Relaxed structures: Sc2Si2O7

In Sc2Si2O7, one Si atom in 8 was replaced by As, Se or Nb. All runs used one cell of 44 atoms, in which the atoms and the lattice relaxed.

Sc2Si2O7 (C2/m), relaxed in r2SCAN+D3(BJ)-ATM:
{"group": "C2/m", "cell": {"a": 6.503, "b": 8.476, "c": 4.68, "beta": 102.74}, "sites": [["O", "2c", 0, 0, 0.5], ["O", "4i", 0.1059, 0.5, 0.2791], ["O", "8j", 0.2364, 0.1579, 0.2137], ["Sc", "4g", 0, 0.3094, 0], ["Si", "4i", 0.2244, 0, 0.4084]]}

As substituting for Si in Sc2Si2O7 (C2/m), 1 in 8, spin-polarized, relaxed in HSE06:
44
Lattice="4.2711 4.2679 -4.6441 4.2711 -4.2679 -4.6441 -4.4307 0 -9.3001" pbc="T T T"
O 3.612 0 -16.457
Si 2.081 0 -15.91
O 1.835 -1.326 -15.005
O 1.835 1.326 -15.005
O 5.797 0 -14.934
O 1.169 -2.803 -13.098
O 1.169 2.803 -13.098
O 4.378 -1.355 -12.899
O 4.378 1.355 -12.899
O 0.226 0 -12.641
O 6.739 0 -12.558
Si 4.102 0 -12.021
O 2.547 0 -11.63
Si 1 0 -11.194
Si 7.517 0 -11.134
O -1.551 0 -10.621
O 4.866 0 -10.576
O 0.76 -1.347 -10.285
O 0.76 1.347 -10.285
Sc -1.162 -1.651 -9.348
Sc 5.283 -1.621 -9.294
Sc 5.283 1.621 -9.294
Sc -1.162 1.651 -9.348
Sc 2.041 -2.644 -9.192
Sc 2.041 2.644 -9.192
O 3.378 -1.342 -8.277
O 3.378 1.342 -8.277
O -0.816 0 -7.971
O 5.682 0 -8.013
As -3.225 0 -7.424
Si 3.095 0 -7.4
O 1.533 0 -6.992
Si -0.014 0 -6.532
O 3.864 0 -5.963
O 2.95 -2.923 -5.612
O -0.299 -1.331 -5.627
O -0.299 1.331 -5.627
O 2.95 2.923 -5.612
Sc 4.239 -1.584 -4.677
Sc 4.239 1.584 -4.677
O 2.313 -1.329 -3.667
O 2.313 1.329 -3.667
Si 2.068 0 -2.744
O 0.532 0 -2.255

As substituting for Si in Sc2Si2O7 (C2/m), 1 in 8, spin-polarized, relaxed in PBEsol:
44
Lattice="4.2588 4.2651 -4.6419 4.2588 -4.2651 -4.6419 -4.423 0 -9.3005" pbc="T T T"
O 3.58 0 -16.459
Si 2.045 0 -15.906
O 1.802 -1.338 -15.001
O 1.802 1.338 -15.001
O 1.191 -2.738 -13.055
O 1.191 2.738 -13.055
O 4.374 -1.361 -12.912
O 4.374 1.361 -12.912
O 0.196 0 -12.639
O 6.704 0 -12.564
Si 4.102 0 -12.023
O 2.538 0 -11.637
Si 0.986 0 -11.19
Si 7.483 0 -11.13
O -1.541 0 -10.602
O 4.867 0 -10.571
O 0.755 -1.354 -10.274
O 0.755 1.354 -10.274
Sc -1.166 -1.662 -9.346
Sc 5.272 -1.623 -9.291
Sc 5.272 1.623 -9.291
Sc -1.166 1.662 -9.346
Sc 2.04 -2.634 -9.197
Sc 2.04 2.634 -9.197
O 3.375 -1.356 -8.281
O 3.375 1.356 -8.281
O -0.875 0 -7.959
O 5.636 0 -8.017
As -3.209 0 -7.432
Si 3.092 0 -7.407
O 1.51 0 -7.036
Si -0.03 0 -6.53
O 3.847 0 -5.953
O -2.677 0 -5.681
O 2.936 -2.912 -5.603
O -0.296 -1.343 -5.623
O -0.296 1.343 -5.623
O 2.936 2.912 -5.603
Sc 4.229 -1.584 -4.672
Sc 4.229 1.584 -4.672
O 2.31 -1.341 -3.664
O 2.31 1.341 -3.664
Si 2.074 0 -2.74
O 0.531 0 -2.245

As substituting for Si in Sc2Si2O7 (C2/m), 1 in 8, spin-polarized, relaxed in r2SCAN:
44
Lattice="4.2814 4.2633 -4.6404 4.2814 -4.2633 -4.6404 -4.4453 0 -9.2963" pbc="T T T"
O 3.615 0 -16.471
Si 2.087 0 -15.908
O 1.838 -1.327 -15.003
O 1.838 1.327 -15.003
O 5.796 0 -14.927
O 1.18 -2.781 -13.073
O 1.18 2.781 -13.073
O 4.393 -1.357 -12.887
O 4.393 1.357 -12.887
O 0.223 0 -12.636
O 6.759 0 -12.554
Si 4.11 0 -12.011
O 2.552 0 -11.63
Si 1.006 0 -11.194
Si 7.534 0 -11.129
O -1.563 0 -10.61
O 4.873 0 -10.567
O 0.761 -1.347 -10.284
O 0.761 1.347 -10.284
Sc -1.165 -1.654 -9.343
Sc 5.294 -1.623 -9.287
Sc 5.294 1.623 -9.287
Sc -1.165 1.654 -9.343
Sc 2.045 -2.634 -9.188
Sc 2.045 2.634 -9.188
O 3.387 -1.343 -8.266
O 3.387 1.343 -8.266
O -0.819 0 -7.97
O 5.695 0 -8.011
As -3.235 0 -7.418
Si 3.098 0 -7.39
O 1.533 0 -6.986
Si -0.016 0 -6.533
O 3.87 0 -5.956
O 2.951 -2.918 -5.611
O -0.31 -1.331 -5.628
O -0.31 1.331 -5.628
O 2.951 2.918 -5.611
Sc 4.249 -1.586 -4.672
Sc 4.249 1.586 -4.672
O 2.317 -1.33 -3.658
O 2.317 1.33 -3.658
Si 2.068 0 -2.735
O 0.531 0 -2.245

As substituting for Si in Sc2Si2O7 (C2/m), 1 in 8, spin-polarized, relaxed in r2SCAN+D3(BJ)-ATM:
44
Lattice="4.2717 4.2499 -4.6319 4.2717 -4.2499 -4.6319 -4.444 0 -9.2873" pbc="T T T"
O 3.598 0 -16.445
Si 2.07 0 -15.888
O 1.82 -1.325 -14.983
O 1.82 1.325 -14.983
O 5.782 0 -14.896
O 1.169 -2.779 -13.061
O 1.169 2.779 -13.061
O 4.379 -1.356 -12.865
O 4.379 1.356 -12.865
O 0.216 0 -12.623
O 6.742 0 -12.534
Si 4.098 0 -11.99
O 2.541 0 -11.612
Si 0.995 0 -11.181
Si 7.515 0 -11.111
O -1.562 0 -10.598
O 4.86 0 -10.549
O 0.751 -1.346 -10.274
O 0.751 1.346 -10.274
Sc -1.169 -1.651 -9.332
Sc 5.28 -1.621 -9.273
Sc 5.28 1.621 -9.273
Sc -1.169 1.651 -9.332
Sc 2.036 -2.623 -9.173
Sc 2.036 2.623 -9.173
O 3.381 -1.342 -8.251
O 3.381 1.342 -8.251
O -0.828 0 -7.962
O 5.68 0 -7.999
As -3.234 0 -7.41
Si 3.09 0 -7.377
O 1.524 0 -6.982
Si -0.024 0 -6.527
O 3.859 0 -5.945
O 2.94 -2.906 -5.604
O -0.315 -1.33 -5.624
O -0.315 1.33 -5.624
O 2.94 2.906 -5.604
Sc 4.239 -1.583 -4.665
Sc 4.239 1.583 -4.665
O 2.314 -1.328 -3.65
O 2.314 1.328 -3.65
Si 2.066 0 -2.728
O 0.532 0 -2.236

Se substituting for Si in Sc2Si2O7 (C2/m), 1 in 8, relaxed in HSE06:
44
Lattice="4.3637 4.2925 -4.6508 4.3359 -4.2197 -4.6103 -4.4266 0.0302 -9.195" pbc="T T T"
Si 2.474 0.318 -15.892
O 3.056 -1.028 -15.329
O 1.956 1.402 -14.77
O 1.339 -2.375 -13.702
O 4.59 -1.382 -12.769
O 4.522 1.353 -12.805
O 1.089 3.114 -12.798
O 0.239 0.046 -12.473
O 6.875 0.005 -12.493
Se 1.183 -3.889 -11.961
O -0.516 -3.272 -11.979
Si 4.218 -0.024 -11.957
O 2.635 -0.088 -11.686
Si 1.136 -0.05 -11.114
Si 7.59 0.047 -11.029
O -1.523 -0.042 -10.512
O 4.892 -0.019 -10.472
O 1.444 4.185 -10.333
O 0.87 -1.391 -10.194
O 0.958 1.242 -10.159
Sc -1.065 1.762 -9.429
Sc -1.068 -1.583 -9.221
Sc 5.359 -1.586 -9.161
Sc 5.282 1.625 -9.23
Sc 2.117 -2.663 -9.06
Sc 2.099 2.582 -9.142
O 3.436 -1.337 -8.153
O 3.411 1.314 -8.155
O -0.783 -0.028 -7.87
O 5.86 0.07 -7.931
Si 3.129 -0.012 -7.25
O 1.565 -0.043 -6.825
Si 0 -0.03 -6.435
O 3.926 -0.016 -5.832
O 2.794 -2.898 -5.575
O -0.371 -1.359 -5.555
O -0.34 1.283 -5.522
O 2.989 2.92 -5.527
Sc 4.278 1.58 -4.56
Sc 4.043 -1.647 -4.474
O 2.1 -1.327 -3.568
O 2.276 1.287 -3.621
Si 1.966 0.005 -2.649
O 0.458 0.08 -2.1

Se substituting for Si in Sc2Si2O7 (C2/m), 1 in 8, relaxed in PBEsol:
44
Lattice="4.336 4.2557 -4.6547 4.3177 -4.2059 -4.626 -4.4303 0.0221 -9.2399" pbc="T T T"
Si 2.411 0.315 -15.96
O 2.965 -1.031 -15.334
O 1.873 1.404 -14.833
O 1.316 -2.49 -13.688
O 1.095 3.073 -12.886
O 4.566 -1.427 -12.805
O 4.457 1.33 -12.842
O 0.212 0.009 -12.542
O 6.82 -0.017 -12.523
O -0.574 -3.234 -12.06
Se 1.2 -3.838 -12.048
Si 4.187 -0.06 -11.989
O 2.597 -0.163 -11.721
Si 1.088 -0.083 -11.156
Si 7.544 0.033 -11.059
O -1.506 -0.048 -10.557
O 4.869 -0.041 -10.498
O 1.464 4.144 -10.326
O 0.814 -1.419 -10.221
O 0.933 1.232 -10.211
Sc -1.039 1.738 -9.467
Sc 5.239 1.601 -9.259
Sc -1.118 -1.591 -9.244
Sc 5.325 -1.604 -9.189
Sc 2.084 2.559 -9.174
Sc 2.076 -2.672 -9.103
O 3.421 -1.365 -8.187
O 3.406 1.308 -8.173
O 5.796 0.043 -7.956
O -0.828 0 -7.906
Si 3.124 -0.035 -7.275
O 1.543 -0.055 -6.878
Si -0.021 -0.028 -6.463
O 3.911 -0.052 -5.837
O 2.772 -2.867 -5.594
O -0.381 -1.374 -5.592
O -0.345 1.285 -5.537
O 2.973 2.885 -5.538
Sc 4.271 1.565 -4.587
Sc 4.014 -1.667 -4.47
O 2.088 -1.327 -3.584
O 2.298 1.298 -3.631
Si 1.979 0.012 -2.656
O 0.467 0.122 -2.103

Se substituting for Si in Sc2Si2O7 (C2/m), 1 in 8, relaxed in r2SCAN:
44
Lattice="4.3682 4.2828 -4.6439 4.3399 -4.2156 -4.6088 -4.4437 0.0241 -9.1985" pbc="T T T"
Si 2.466 0.309 -15.894
O 3.07 -1.032 -15.33
O 1.934 1.384 -14.766
O 1.336 -2.376 -13.708
O 4.6 -1.398 -12.757
O 4.516 1.341 -12.794
O 1.096 3.094 -12.806
O 0.224 0.034 -12.471
O 6.885 -0.002 -12.488
Se 1.184 -3.881 -11.967
O -0.543 -3.251 -11.993
Si 4.213 -0.039 -11.949
O 2.626 -0.119 -11.697
Si 1.13 -0.063 -11.118
Si 7.596 0.045 -11.023
O -1.535 -0.05 -10.51
O 4.882 -0.026 -10.463
O 1.439 4.172 -10.322
O 0.856 -1.4 -10.194
O 0.961 1.232 -10.164
Sc -1.06 1.751 -9.427
Sc -1.091 -1.593 -9.218
Sc 5.359 -1.594 -9.155
Sc 5.279 1.62 -9.223
Sc 2.109 -2.658 -9.056
Sc 2.102 2.568 -9.137
O 3.436 -1.342 -8.145
O 3.417 1.311 -8.141
O -0.789 -0.019 -7.878
O 5.862 0.058 -7.923
Si 3.127 -0.018 -7.24
O 1.56 -0.045 -6.824
Si -0.007 -0.029 -6.439
O 3.926 -0.024 -5.823
O 2.785 -2.889 -5.579
O -0.383 -1.363 -5.567
O -0.351 1.282 -5.524
O 2.986 2.912 -5.524
Sc 4.286 1.576 -4.558
Sc 4.041 -1.654 -4.464
O 2.089 -1.325 -3.561
O 2.282 1.287 -3.612
Si 1.964 0.007 -2.64
O 0.459 0.094 -2.085

Se substituting for Si in Sc2Si2O7 (C2/m), 1 in 8, relaxed in r2SCAN+D3(BJ)-ATM:
44
Lattice="4.3571 4.2687 -4.633 4.3288 -4.2025 -4.5989 -4.4401 0.023 -9.1852" pbc="T T T"
Si 2.451 0.305 -15.865
O 3.055 -1.033 -15.3
O 5.752 -0.043 -14.898
O 1.916 1.378 -14.738
O 1.323 -2.383 -13.684
Sc -0.16 1.599 -13.732
O 4.498 1.337 -12.765
O 1.094 3.088 -12.786
O 4.589 -1.403 -12.727
O 0.215 0.031 -12.452
O 6.864 -0.003 -12.465
O -0.55 -3.239 -11.975
Se 1.178 -3.859 -11.945
Si 4.199 -0.044 -11.924
O 2.613 -0.131 -11.681
Si 1.118 -0.069 -11.101
Si 7.573 0.046 -11.002
O -1.534 -0.053 -10.492
O 4.864 -0.028 -10.439
O 0.844 -1.403 -10.177
O 0.955 1.226 -10.149
Sc -1.058 1.74 -9.406
Sc -1.1 -1.592 -9.199
Sc 5.262 1.616 -9.205
Sc 5.344 -1.593 -9.137
Sc 2.094 2.558 -9.123
Sc 2.097 -2.648 -9.039
O 3.427 -1.341 -8.128
O 3.409 1.311 -8.122
O -0.79 -0.013 -7.869
O 5.844 0.056 -7.906
Si 3.121 -0.018 -7.224
O 1.556 -0.045 -6.809
Si -0.011 -0.027 -6.431
O 3.92 -0.025 -5.81
O 2.771 -2.875 -5.573
O -0.39 -1.361 -5.564
O -0.355 1.281 -5.516
O 2.977 2.901 -5.515
Sc 4.028 -1.65 -4.456
O 2.081 -1.322 -3.553
O 2.282 1.287 -3.603
Si 1.962 0.009 -2.632
O 0.457 0.101 -2.08

Nb substituting for Si in Sc2Si2O7 (C2/m), 1 in 8, spin-polarized, relaxed in HSE06:
44
Lattice="4.2865 4.2909 -4.6649 4.2865 -4.2909 -4.6649 -4.4096 0 -9.3072" pbc="T T T"
O 3.64 0 -16.315
Si 2.089 0 -15.956
O 1.785 -1.34 -15.08
O 1.785 1.34 -15.08
O 1.289 -2.633 -13.061
O 1.289 2.633 -13.061
O 4.405 -1.346 -12.966
O 4.405 1.346 -12.966
O 0.237 0 -12.65
O 6.774 0 -12.576
Si 4.131 0 -12.066
O 2.58 0 -11.658
Si 1.035 0 -11.214
Si 7.558 0 -11.156
O -1.548 0 -10.624
O 4.905 0 -10.627
O 0.79 -1.348 -10.3
O 0.79 1.348 -10.3
Sc -1.148 -1.718 -9.428
Sc -1.148 1.718 -9.428
Sc 5.321 -1.621 -9.325
Sc 5.321 1.621 -9.325
Sc 2.078 -2.674 -9.203
Sc 2.078 2.674 -9.203
O 3.4 -1.347 -8.312
O 3.4 1.347 -8.312
O 5.7 0 -8.069
O -0.92 0 -7.927
Nb -3.078 0 -7.52
Si 3.085 0 -7.45
O 1.495 0 -7.138
Si -0.003 0 -6.532
O 3.803 0 -5.986
O -2.571 0 -5.663
O 2.986 -2.95 -5.605
O -0.234 -1.34 -5.631
O -0.234 1.34 -5.631
O 2.986 2.95 -5.605
Sc 4.258 -1.57 -4.699
Sc 4.258 1.57 -4.699
O 2.315 -1.332 -3.676
O 2.315 1.332 -3.676
Si 2.068 0 -2.759
O 0.536 0 -2.251

Nb substituting for Si in Sc2Si2O7 (C2/m), 1 in 8, spin-polarized, relaxed in PBEsol:
44
Lattice="4.2655 4.2765 -4.6644 4.2655 -4.2765 -4.6644 -4.4216 0 -9.3374" pbc="T T T"
O 3.59 0 -16.407
Si 2.033 0 -15.985
O 1.759 -1.35 -15.103
O 1.759 1.35 -15.103
O 1.245 -2.612 -13.067
O 1.245 2.612 -13.067
O 4.377 -1.358 -12.982
O 4.377 1.358 -12.982
O 0.188 0 -12.685
O 6.718 0 -12.606
Si 4.106 0 -12.083
O 2.543 0 -11.689
Si 0.992 0 -11.24
Si 7.499 0 -11.172
O -1.543 0 -10.655
O 4.876 0 -10.631
O 0.761 -1.356 -10.317
O 0.761 1.356 -10.317
Sc -1.172 -1.693 -9.433
Sc -1.172 1.693 -9.433
Sc 5.287 -1.619 -9.334
Sc 5.287 1.619 -9.334
Sc 2.05 -2.651 -9.223
Sc 2.05 2.651 -9.223
O 3.379 -1.357 -8.32
O 3.379 1.357 -8.32
O 5.645 0 -8.072
O -0.935 0 -7.929
Nb -3.088 0 -7.539
Si 3.082 0 -7.453
O 1.487 0 -7.127
Si -0.018 0 -6.528
O 3.812 0 -5.986
O -2.584 0 -5.702
O 2.95 -2.927 -5.616
O -0.263 -1.349 -5.631
O -0.263 1.349 -5.631
O 2.95 2.927 -5.616
Sc 4.232 -1.57 -4.699
Sc 4.232 1.57 -4.699
O 2.304 -1.341 -3.686
O 2.304 1.341 -3.686
Si 2.071 0 -2.763
O 0.534 0 -2.243

Nb substituting for Si in Sc2Si2O7 (C2/m), 1 in 8, spin-polarized, relaxed in r2SCAN:
44
Lattice="4.2973 4.2816 -4.6633 4.2973 -4.2816 -4.6633 -4.4301 0 -9.3126" pbc="T T T"
O 3.642 0 -16.313
Si 2.084 0 -15.961
O 1.777 -1.342 -15.088
O 1.777 1.342 -15.088
O 1.29 -2.613 -13.049
O 4.417 -1.348 -12.96
O 4.417 1.348 -12.96
O 1.29 2.613 -13.049
O 0.23 0 -12.655
O 6.793 0 -12.582
Si 4.136 0 -12.064
O 2.581 0 -11.667
Si 1.036 0 -11.224
Si 7.574 0 -11.161
O -1.562 0 -10.627
O 4.909 0 -10.624
O 0.787 -1.347 -10.307
O 0.787 1.347 -10.307
Sc -1.155 -1.714 -9.43
Sc -1.155 1.714 -9.43
Sc 5.332 -1.622 -9.325
Sc 5.332 1.622 -9.325
Sc 2.079 -2.659 -9.205
Sc 2.079 2.659 -9.205
O 3.413 -1.347 -8.305
O 3.413 1.347 -8.305
O 5.722 0 -8.071
O -0.923 0 -7.931
Nb -3.094 0 -7.523
Si 3.09 0 -7.444
O 1.497 0 -7.142
Si -0.004 0 -6.54
O 3.809 0 -5.982
O -2.597 0 -5.668
O 2.983 -2.94 -5.612
O -0.246 -1.339 -5.639
O -0.246 1.339 -5.639
O 2.983 2.94 -5.612
Sc 4.265 -1.571 -4.696
Sc 4.265 1.571 -4.696
O 2.32 -1.332 -3.67
O 2.32 1.332 -3.67
Si 2.068 0 -2.753
O 0.535 0 -2.244

Nb substituting for Si in Sc2Si2O7 (C2/m), 1 in 8, spin-polarized, relaxed in r2SCAN+D3(BJ)-ATM:
44
Lattice="4.2882 4.2687 -4.6538 4.2882 -4.2687 -4.6538 -4.4266 0 -9.299" pbc="T T T"
O 3.631 0 -16.267
Si 2.07 0 -15.932
O 1.76 -1.343 -15.065
O 1.76 1.343 -15.065
O 1.286 -2.598 -13.019
O 1.286 2.598 -13.019
O 4.407 -1.348 -12.935
O 4.407 1.348 -12.935
O 0.221 0 -12.634
O 6.776 0 -12.562
Si 4.127 0 -12.041
O 2.572 0 -11.649
Si 1.029 0 -11.207
Si 7.555 0 -11.142
O -1.563 0 -10.607
O 4.897 0 -10.603
O 0.781 -1.345 -10.291
O 0.781 1.345 -10.291
Sc -1.156 -1.712 -9.415
Sc -1.156 1.712 -9.415
Sc 5.32 -1.62 -9.308
Sc 5.32 1.62 -9.308
Sc 2.073 -2.648 -9.191
Sc 2.073 2.648 -9.191
O 3.409 -1.346 -8.288
O 3.409 1.346 -8.288
O 5.713 0 -8.058
O -0.926 0 -7.924
Nb -3.093 0 -7.511
Si 3.084 0 -7.43
O 1.491 0 -7.136
Si -0.009 0 -6.535
O 3.798 0 -5.968
O -2.596 0 -5.659
O 2.973 -2.928 -5.605
O -0.25 -1.338 -5.634
O -0.25 1.338 -5.634
O 2.973 2.928 -5.605
Sc 4.256 -1.57 -4.686
Sc 4.256 1.57 -4.686
O 2.317 -1.331 -3.661
O 2.317 1.331 -3.661
Si 2.066 0 -2.745
O 0.534 0 -2.239
